Relaxed structures: BaSrPtGe

In BaSrPtGe, one Ge atom in 7 was replaced by Al or Ga. All runs used one cell of 28 atoms, in which the atoms and the lattice relaxed.

BaSrPtGe (R3m), relaxed in r2SCAN (our DFT code) (doubtful: the k-mesh, or the interpolation on it, may be too coarse):
{"group": "R3m", "cell": {"a": 4.46, "c": 25.522}, "sites": [["Ba", "3a", 0, 0, 0.0019], ["Ge", "3a", 0, 0, 0.4185], ["Pt", "3a", 0, 0, 0.7511], ["Sr", "3a", 0, 0, 0.1602]]}

BaSrPtGe (R3m), relaxed in PBEsol (GPAW) (doubtful: the k-mesh, or the interpolation on it, may be too coarse):
{"group": "R3m", "cell": {"a": 4.431, "c": 24.749}, "sites": [["Ba", "3a", 0, 0, 0.9996], ["Ge", "3a", 0, 0, 0.582], ["Pt", "3a", 0, 0, 0.2484], ["Sr", "3a", 0, 0, 0.8384]]}

BaSrPtGe (R3m), relaxed in PBEsol+SOC (our DFT code) (doubtful: the k-mesh, or the interpolation on it, may be too coarse):
{"group": "R3m", "cell": {"a": 4.419, "c": 24.761}, "sites": [["Ba", "3a", 0, 0, 0.9989], ["Ge", "3a", 0, 0, 0.5818], ["Pt", "3a", 0, 0, 0.2489], ["Sr", "3a", 0, 0, 0.8387]]}

BaSrPtGe (R3m), relaxed in r2SCAN+SOC (our DFT code) (doubtful: the k-mesh, or the interpolation on it, may be too coarse):
{"group": "R3m", "cell": {"a": 4.448, "c": 25.546}, "sites": [["Ba", "3a", 0, 0, 0.9983], ["Ge", "3a", 0, 0, 0.5815], ["Pt", "3a", 0, 0, 0.249], ["Sr", "3a", 0, 0, 0.8395]]}

BaSrPtGe (R3m), relaxed in optB88-vdW (CP2K) (doubtful: the k-mesh, or the interpolation on it, may be too coarse):
{"group": "R3m", "cell": {"a": 4.526, "c": 24.604}, "sites": [["Ba", "3a", 0, 0, 0.0022], ["Ge", "3a", 0, 0, 0.5815], ["Pt", "3a", 0, 0, 0.2479], ["Sr", "3a", 0, 0, 0.8367]]}

Al substituting for Ge in BaSrPtGe (R3m), 1 in 7, relaxed in r2SCAN (our DFT code) (doubtful: the k-mesh, or the interpolation on it, may be too coarse):
{"group": "R3", "cell": {"a": 11.744, "c": 25.624}, "sites": [["Al", "3a", 0, 0, 0.5628], ["Ba", "3a", 0, 0, 0.1444], ["Ba", "9b", 0.0473, 0.2386, 0.8098], ["Ba", "9b", 0.1379, 0.7148, 0.1434], ["Ge", "9b", 0.0508, 0.2394, 0.228], ["Ge", "9b", 0.1425, 0.7141, 0.5601], ["Pt", "3a", 0, 0, 0.8942], ["Pt", "9b", 0.0463, 0.2311, 0.5611], ["Pt", "9b", 0.1471, 0.7191, 0.8941], ["Sr", "3a", 0, 0, 0.304], ["Sr", "9b", 0.047, 0.2373, 0.9704], ["Sr", "9b", 0.1356, 0.7139, 0.3051]]}

Al substituting for Ge in BaSrPtGe (R3m), 1 in 7, relaxed in PBEsol (GPAW) (doubtful: the k-mesh, or the interpolation on it, may be too coarse):
{"group": "R3", "cell": {"a": 11.67, "c": 24.885}, "sites": [["Al", "3a", 0, 0, 0.5623], ["Ba", "3a", 0, 0, 0.143], ["Ba", "9b", 0.0472, 0.2387, 0.8084], ["Ba", "9b", 0.1388, 0.715, 0.1421], ["Ge", "9b", 0.0502, 0.2391, 0.2277], ["Ge", "9b", 0.1424, 0.7138, 0.5597], ["Pt", "3a", 0, 0, 0.8945], ["Pt", "9b", 0.0469, 0.2338, 0.5614], ["Pt", "9b", 0.146, 0.7178, 0.8948], ["Sr", "3a", 0, 0, 0.3055], ["Sr", "9b", 0.047, 0.2371, 0.9718], ["Sr", "9b", 0.1368, 0.7138, 0.3064]]}

Al substituting for Ge in BaSrPtGe (R3m), 1 in 7, relaxed in PBEsol+SOC (our DFT code) (doubtful: the k-mesh, or the interpolation on it, may be too coarse):
{"group": "R3", "cell": {"a": 11.665, "c": 24.821}, "sites": [["Al", "3a", 0, 0, 0.295], ["Ba", "3a", 0, 0, 0.7131], ["Ba", "9b", 0.0482, 0.8059, 0.3807], ["Ba", "9b", 0.1422, 0.4282, 0.7142], ["Ge", "9b", 0.0472, 0.8091, 0.9637], ["Ge", "9b", 0.144, 0.4274, 0.2959], ["Pt", "3a", 0, 0, 0.9633], ["Pt", "9b", 0.0508, 0.8125, 0.6297], ["Pt", "9b", 0.1465, 0.4329, 0.963], ["Sr", "3a", 0, 0, 0.5524], ["Sr", "9b", 0.0472, 0.804, 0.2182], ["Sr", "9b", 0.1432, 0.4294, 0.5527]]}

Al substituting for Ge in BaSrPtGe (R3m), 1 in 7, relaxed in r2SCAN+SOC (our DFT code) (doubtful: the k-mesh, or the interpolation on it, may be too coarse):
{"group": "R3", "cell": {"a": 11.726, "c": 25.627}, "sites": [["Al", "3a", 0, 0, 0.7055], ["Ba", "3a", 0, 0, 0.2872], ["Ba", "9b", 0.0472, 0.2385, 0.9527], ["Ba", "9b", 0.1383, 0.7147, 0.2862], ["Ge", "9b", 0.0507, 0.2395, 0.3709], ["Ge", "9b", 0.1424, 0.714, 0.7032], ["Pt", "3a", 0, 0, 0.0369], ["Pt", "9b", 0.0463, 0.2318, 0.7039], ["Pt", "9b", 0.1469, 0.7189, 0.0369], ["Sr", "3a", 0, 0, 0.4469], ["Sr", "9b", 0.047, 0.2374, 0.1134], ["Sr", "9b", 0.1361, 0.7139, 0.448]]}

Al substituting for Ge in BaSrPtGe (R3m), 1 in 7, relaxed in HSE06 (our DFT code) (doubtful: the k-mesh, or the interpolation on it, may be too coarse):
{"group": "R3", "cell": {"a": 11.766, "c": 25.655}, "sites": [["Al", "3a", 0, 0, 0.2944], ["Ba", "3a", 0, 0, 0.7118], ["Ba", "9b", 0.0484, 0.8045, 0.3796], ["Ba", "9b", 0.1424, 0.4281, 0.7135], ["Ge", "9b", 0.0476, 0.8092, 0.9644], ["Ge", "9b", 0.1448, 0.4271, 0.296], ["Pt", "3a", 0, 0, 0.9627], ["Pt", "9b", 0.0524, 0.8138, 0.6295], ["Pt", "9b", 0.1481, 0.4352, 0.9625], ["Sr", "3a", 0, 0, 0.5536], ["Sr", "9b", 0.047, 0.8019, 0.219], ["Sr", "9b", 0.1435, 0.4296, 0.554]]}

Al substituting for Ge in BaSrPtGe (R3m), 1 in 7, relaxed in optB88-vdW (CP2K) (doubtful: the k-mesh, or the interpolation on it, may be too coarse):
{"group": "R3", "cell": {"a": 11.899, "c": 24.82}, "sites": [["Al", "3a", 0, 0, 0.2941], ["Ba", "3a", 0, 0, 0.7164], ["Ba", "9b", 0.0481, 0.8061, 0.384], ["Ba", "9b", 0.1418, 0.4278, 0.7179], ["Ge", "9b", 0.0476, 0.8094, 0.9642], ["Ge", "9b", 0.1444, 0.4271, 0.2955], ["Pt", "3a", 0, 0, 0.962], ["Pt", "9b", 0.0522, 0.8135, 0.6286], ["Pt", "9b", 0.1499, 0.4374, 0.9618], ["Sr", "3a", 0, 0, 0.55], ["Sr", "9b", 0.0465, 0.8032, 0.216], ["Sr", "9b", 0.1434, 0.4297, 0.5506]]}

Ga substituting for Ge in BaSrPtGe (R3m), 1 in 7, relaxed in r2SCAN (our DFT code) (doubtful: the k-mesh, or the interpolation on it, may be too coarse):
{"group": "R3", "cell": {"a": 11.762, "c": 25.547}, "sites": [["Ba", "3a", 0, 0, 0.2872], ["Ba", "9b", 0.0478, 0.2386, 0.9528], ["Ba", "9b", 0.1401, 0.7148, 0.2871], ["Ga", "3a", 0, 0, 0.7053], ["Ge", "9b", 0.0491, 0.2383, 0.371], ["Ge", "9b", 0.1429, 0.714, 0.7032], ["Pt", "3a", 0, 0, 0.037], ["Pt", "9b", 0.0473, 0.2356, 0.7038], ["Pt", "9b", 0.1452, 0.717, 0.0369], ["Sr", "3a", 0, 0, 0.447], ["Sr", "9b", 0.0477, 0.2376, 0.1132], ["Sr", "9b", 0.1387, 0.7139, 0.4471]]}

Ga substituting for Ge in BaSrPtGe (R3m), 1 in 7, relaxed in PBEsol (GPAW) (doubtful: the k-mesh, or the interpolation on it, may be too coarse):
{"group": "R3", "cell": {"a": 11.7, "c": 24.754}, "sites": [["Ba", "3a", 0, 0, 0.143], ["Ba", "9b", 0.0477, 0.2386, 0.8086], ["Ba", "9b", 0.1409, 0.7148, 0.1429], ["Ga", "3a", 0, 0, 0.5619], ["Ge", "9b", 0.0485, 0.238, 0.2278], ["Ge", "9b", 0.1428, 0.7137, 0.56], ["Pt", "3a", 0, 0, 0.8944], ["Pt", "9b", 0.0477, 0.2378, 0.5613], ["Pt", "9b", 0.1444, 0.7159, 0.8947], ["Sr", "3a", 0, 0, 0.3055], ["Sr", "9b", 0.0475, 0.2374, 0.9717], ["Sr", "9b", 0.1396, 0.7138, 0.3054]]}

Ga substituting for Ge in BaSrPtGe (R3m), 1 in 7, relaxed in PBEsol+SOC (our DFT code) (doubtful: the k-mesh, or the interpolation on it, may be too coarse):
{"group": "R3", "cell": {"a": 11.688, "c": 24.707}, "sites": [["Ba", "3a", 0, 0, 0.2867], ["Ba", "9b", 0.0478, 0.2384, 0.9525], ["Ba", "9b", 0.1412, 0.7147, 0.2867], ["Ga", "3a", 0, 0, 0.7047], ["Ge", "9b", 0.0483, 0.2382, 0.3708], ["Ge", "9b", 0.1429, 0.7139, 0.7032], ["Pt", "3a", 0, 0, 0.0368], ["Pt", "9b", 0.0475, 0.2374, 0.7036], ["Pt", "9b", 0.1443, 0.7157, 0.0369], ["Sr", "3a", 0, 0, 0.4477], ["Sr", "9b", 0.0477, 0.2375, 0.114], ["Sr", "9b", 0.1402, 0.7139, 0.4476]]}

Ga substituting for Ge in BaSrPtGe (R3m), 1 in 7, relaxed in r2SCAN+SOC (our DFT code) (doubtful: the k-mesh, or the interpolation on it, may be too coarse):
{"group": "R3", "cell": {"a": 11.747, "c": 25.547}, "sites": [["Ba", "3a", 0, 0, 0.2872], ["Ba", "9b", 0.0478, 0.2385, 0.9528], ["Ba", "9b", 0.1405, 0.7146, 0.2871], ["Ga", "3a", 0, 0, 0.7052], ["Ge", "9b", 0.0489, 0.2383, 0.371], ["Ge", "9b", 0.1429, 0.714, 0.7034], ["Pt", "3a", 0, 0, 0.0369], ["Pt", "9b", 0.0472, 0.2361, 0.7037], ["Pt", "9b", 0.145, 0.7167, 0.0368], ["Sr", "3a", 0, 0, 0.447], ["Sr", "9b", 0.0477, 0.2376, 0.1133], ["Sr", "9b", 0.1391, 0.7139, 0.4471]]}

Ga substituting for Ge in BaSrPtGe (R3m), 1 in 7, relaxed in HSE06 (our DFT code) (doubtful: the k-mesh, or the interpolation on it, may be too coarse):
{"group": "R3", "cell": {"a": 11.783, "c": 25.577}, "sites": [["Ba", "3a", 0, 0, 0.2881], ["Ba", "9b", 0.0479, 0.2385, 0.9533], ["Ba", "9b", 0.1397, 0.7152, 0.2876], ["Ga", "3a", 0, 0, 0.7051], ["Ge", "9b", 0.0492, 0.2383, 0.3708], ["Ge", "9b", 0.1429, 0.714, 0.7025], ["Pt", "3a", 0, 0, 0.0371], ["Pt", "9b", 0.0474, 0.2363, 0.704], ["Pt", "9b", 0.1454, 0.717, 0.0372], ["Sr", "3a", 0, 0, 0.4466], ["Sr", "9b", 0.0477, 0.2372, 0.1128], ["Sr", "9b", 0.138, 0.7138, 0.4469]]}

Ga substituting for Ge in BaSrPtGe (R3m), 1 in 7, relaxed in optB88-vdW (CP2K) (doubtful: the k-mesh, or the interpolation on it, may be too coarse):
{"group": "R3", "cell": {"a": 11.956, "c": 24.582}, "sites": [["Ba", "3a", 0, 0, 0.2841], ["Ba", "9b", 0.0476, 0.2384, 0.9494], ["Ba", "9b", 0.1398, 0.7148, 0.283], ["Ga", "3a", 0, 0, 0.7016], ["Ge", "9b", 0.0486, 0.2382, 0.372], ["Ge", "9b", 0.1428, 0.7136, 0.7037], ["Pt", "3a", 0, 0, 0.038], ["Pt", "9b", 0.0472, 0.236, 0.704], ["Pt", "9b", 0.1448, 0.7162, 0.0383], ["Sr", "3a", 0, 0, 0.4504], ["Sr", "9b", 0.0473, 0.2372, 0.1163], ["Sr", "9b", 0.1418, 0.713, 0.4491]]}
